Relaxed structures: K2LiGaAs2

In K2LiGaAs2, one Ga atom in 4 was replaced by Zn, Cd or Pb. All runs used one cell of 24 atoms, in which the atoms and the lattice relaxed.

K2LiGaAs2 (Cmce), relaxed in r2SCAN:
{"group": "Cmce", "cell": {"a": 12.455, "b": 15.307, "c": 6.23}, "sites": [["As", "8e", 0.25, 0.0929, 0.25], ["As", "8f", 0, 0.0926, 0.789], ["Ga", "8d", 0.1318, 0, 0], ["K", "8e", 0.25, 0.173, 0.75], ["K", "8f", 0, 0.1716, 0.2816], ["Li", "8d", 0.1202, 0, 0.5]]}

K2LiGaAs2 (Cmce), relaxed in r2SCAN+rVV10:
{"group": "Cmce", "cell": {"a": 12.394, "b": 15.162, "c": 6.198}, "sites": [["As", "8e", 0.25, 0.0938, 0.25], ["As", "8f", 0, 0.0934, 0.788], ["Ga", "8d", 0.1318, 0, 0], ["K", "8e", 0.25, 0.174, 0.75], ["K", "8f", 0, 0.1726, 0.2814], ["Li", "8d", 0.12, 0, 0.5]]}

Zn substituting for Ga in K2LiGaAs2 (Cmce), 1 in 4, spin-polarized, relaxed in r2SCAN:
24
Lattice="0 -0.0032 6.2013 6.1995 -7.7068 0.0038 6.1995 7.7068 -0.0038" pbc="T T T"
Ga 1.643 0 0
Li 4.7 0 0
Li 7.697 0 0
Ga 10.749 0 0
As 6.212 6.289 1.32
K 6.21 2.629 1.375
K 3.105 -2.69 1.537
As 9.316 1.44 1.528
K 9.288 -2.645 1.577
As 3.094 1.433 1.562
K 6.193 -5.045 1.731
As 6.171 -1.445 1.761
Li 1.496 -0.002 3.101
Ga 4.608 -0.002 3.101
Zn 7.839 -0.002 3.101
Li 10.876 -0.002 3.101
As 6.171 1.442 4.44
K 6.193 5.041 4.471
As 3.094 -1.436 4.639
K 9.288 2.642 4.625
As 9.316 -1.443 4.674
K 3.105 2.687 4.664
K 6.21 -2.632 4.827
As 6.212 -6.292 4.881

Zn substituting for Ga in K2LiGaAs2 (Cmce), 1 in 4, spin-polarized, relaxed in PBEsol:
24
Lattice="0 -0.004 6.1418 6.1511 -7.6774 0.0048 6.1511 7.6774 -0.0048" pbc="T T T"
Ga 1.629 0 0
Li 4.661 0 0
Li 7.636 0 0
Ga 10.67 0 0
As 6.165 6.252 1.323
K 6.164 2.616 1.369
K 3.086 -2.675 1.523
As 3.069 1.442 1.547
As 9.24 1.445 1.518
K 9.212 -2.63 1.559
K 6.141 -5.033 1.706
As 6.128 -1.447 1.736
Li 1.48 -0.002 3.071
Ga 4.566 -0.002 3.071
Zn 7.776 -0.002 3.071
Li 10.797 -0.002 3.071
As 6.128 1.443 4.406
K 6.141 5.029 4.436
As 3.069 -1.446 4.595
As 9.24 -1.449 4.624
K 9.212 2.626 4.583
K 3.086 2.671 4.619
As 6.165 -6.256 4.819
K 6.164 -2.62 4.773

Zn substituting for Ga in K2LiGaAs2 (Cmce), 1 in 4, spin-polarized, relaxed in r2SCAN+rVV10:
24
Lattice="0 -0.0025 6.1689 6.1676 -7.6337 0.0029 6.1676 7.6337 -0.0029" pbc="T T T"
Ga 1.635 0 0
Li 4.679 0 0
Li 7.654 0 0
Ga 10.691 0 0
As 6.179 6.217 1.321
K 6.178 2.622 1.37
K 3.088 -2.677 1.529
As 9.266 1.44 1.521
K 9.241 -2.638 1.568
As 3.079 1.433 1.554
K 6.161 -4.983 1.719
As 6.142 -1.443 1.746
Li 1.486 -0.001 3.084
Ga 4.585 -0.001 3.084
Zn 7.8 -0.001 3.084
Li 10.821 -0.001 3.084
As 6.142 1.441 4.423
K 6.161 4.98 4.45
As 3.079 -1.435 4.614
As 9.266 -1.443 4.648
K 9.241 2.635 4.601
K 3.088 2.675 4.639
As 6.179 -6.22 4.848
K 6.178 -2.625 4.799

Cd substituting for Ga in K2LiGaAs2 (Cmce), 1 in 4, relaxed in r2SCAN:
24
Lattice="0 -0.0059 6.2415 6.2701 -7.7288 0.0071 6.2701 7.7288 -0.0071" pbc="T T T"
Ga 1.666 0 0
Li 4.712 0 0
Li 7.799 0 0
Ga 10.919 0 0
As 6.304 6.317 1.335
K 6.271 2.636 1.39
K 3.107 -2.693 1.536
As 9.498 1.504 1.461
K 9.425 -2.691 1.613
As 3.113 1.433 1.577
K 6.281 -5.062 1.729
As 6.135 -1.494 1.732
Li 1.514 -0.003 3.121
Ga 4.619 -0.003 3.121
Cd 7.944 -0.003 3.121
Li 11.041 -0.003 3.121
As 6.135 1.489 4.509
K 6.281 5.056 4.512
K 9.425 2.685 4.629
As 3.113 -1.439 4.665
K 3.107 2.687 4.706
As 9.498 -1.51 4.781
As 6.304 -6.323 4.907
K 6.271 -2.642 4.851

Cd substituting for Ga in K2LiGaAs2 (Cmce), 1 in 4, relaxed in PBEsol:
24
Lattice="0 -0.0065 6.1792 6.2151 -7.7019 0.0078 6.2151 7.7019 -0.0078" pbc="T T T"
Ga 1.65 0 0
Li 4.675 0 0
Li 7.725 0 0
Ga 10.821 0 0
As 6.246 6.284 1.335
K 6.219 2.625 1.386
K 3.086 -2.677 1.521
As 9.408 1.512 1.452
K 9.339 -2.678 1.594
As 3.088 1.441 1.562
K 6.224 -5.049 1.706
As 6.092 -1.497 1.705
Li 1.498 -0.003 3.09
Ga 4.581 -0.003 3.09
Cd 7.874 -0.003 3.09
Li 10.938 -0.003 3.09
As 6.092 1.491 4.475
K 6.224 5.043 4.473
As 3.088 -1.448 4.618
K 9.339 2.672 4.585
As 9.408 -1.518 4.728
K 3.086 2.67 4.658
As 6.246 -6.29 4.844
K 6.219 -2.631 4.794

Cd substituting for Ga in K2LiGaAs2 (Cmce), 1 in 4, relaxed in r2SCAN+rVV10:
24
Lattice="0 -0.0046 6.2064 6.2351 -7.6583 0.0055 6.2351 7.6583 -0.0055" pbc="T T T"
Ga 1.658 0 0
Li 4.69 0 0
Li 7.75 0 0
Ga 10.855 0 0
As 6.267 6.248 1.335
K 6.239 2.632 1.386
K 3.089 -2.679 1.528
As 9.442 1.505 1.453
K 9.37 -2.681 1.605
As 3.098 1.433 1.568
K 6.247 -5.004 1.717
As 6.104 -1.493 1.716
Li 1.504 -0.002 3.103
Ga 4.595 -0.002 3.103
Cd 7.9 -0.002 3.103
Li 10.979 -0.002 3.103
As 6.104 1.489 4.49
K 6.247 4.999 4.489
As 3.098 -1.438 4.638
K 9.37 2.676 4.601
K 3.089 2.675 4.678
K 6.239 -2.637 4.821
As 9.442 -1.509 4.753
As 6.267 -6.253 4.871

Pb substituting for Ga in K2LiGaAs2 (Cmce), 1 in 4, spin-polarized, relaxed in r2SCAN:
24
Lattice="0 -0.0119 6.3311 6.3868 -7.6873 0.0146 6.3868 7.6873 -0.0146" pbc="T T T"
Ga 1.692 0 0
Li 4.769 0 0
Li 7.957 0 0
Ga 11.183 0 0
As 6.425 6.29 1.339
As 9.733 1.546 1.41
K 6.339 2.638 1.39
K 3.112 -2.661 1.556
As 3.168 1.418 1.591
K 9.664 -2.716 1.658
As 6.172 -1.522 1.744
K 6.438 -5.054 1.762
Li 1.552 -0.006 3.166
Ga 4.63 -0.006 3.166
Pb 8.069 -0.006 3.166
Li 11.326 -0.006 3.166
As 6.172 1.51 4.587
K 6.438 5.042 4.569
As 3.168 -1.43 4.74
K 9.664 2.704 4.673
K 3.112 2.649 4.775
K 6.339 -2.65 4.941
As 9.733 -1.558 4.921
As 6.425 -6.302 4.992

Pb substituting for Ga in K2LiGaAs2 (Cmce), 1 in 4, spin-polarized, relaxed in PBEsol:
24
Lattice="0 -0.0128 6.2761 6.3351 -7.6542 0.0156 6.3351 7.6542 -0.0156" pbc="T T T"
Ga 1.68 0 0
Li 4.74 0 0
Li 7.878 0 0
Ga 11.088 0 0
As 6.372 6.252 1.336
As 9.647 1.549 1.404
K 6.29 2.632 1.385
K 3.09 -2.643 1.543
K 9.583 -2.706 1.638
As 3.147 1.422 1.576
K 6.386 -5.039 1.743
As 6.131 -1.529 1.716
Li 1.538 -0.006 3.138
Ga 4.601 -0.006 3.138
Pb 8.004 -0.006 3.138
Li 11.224 -0.006 3.138
K 6.386 5.026 4.533
As 6.131 1.517 4.56
K 9.583 2.693 4.638
As 3.147 -1.435 4.7
K 3.09 2.63 4.733
As 6.372 -6.265 4.94
K 6.29 -2.645 4.891
As 9.647 -1.562 4.873

Pb substituting for Ga in K2LiGaAs2 (Cmce), 1 in 4, spin-polarized, relaxed in r2SCAN+rVV10:
24
Lattice="0 -0.01 6.2951 6.35 -7.6196 0.0124 6.35 7.6196 -0.0124" pbc="T T T"
Ga 1.684 0 0
Li 4.747 0 0
Li 7.9 0 0
Ga 11.114 0 0
As 6.387 6.224 1.341
As 9.675 1.549 1.401
K 6.307 2.634 1.386
K 3.094 -2.647 1.548
As 3.153 1.418 1.582
K 9.602 -2.704 1.652
As 6.141 -1.521 1.726
K 6.402 -4.999 1.75
Li 1.541 -0.005 3.148
Ga 4.607 -0.005 3.148
Pb 8.026 -0.005 3.148
Li 11.258 -0.005 3.148
K 6.402 4.989 4.545
As 6.141 1.511 4.569
K 9.602 2.694 4.643
As 3.153 -1.428 4.713
K 3.094 2.637 4.747
K 6.307 -2.644 4.909
As 9.675 -1.559 4.894
As 6.387 -6.234 4.954
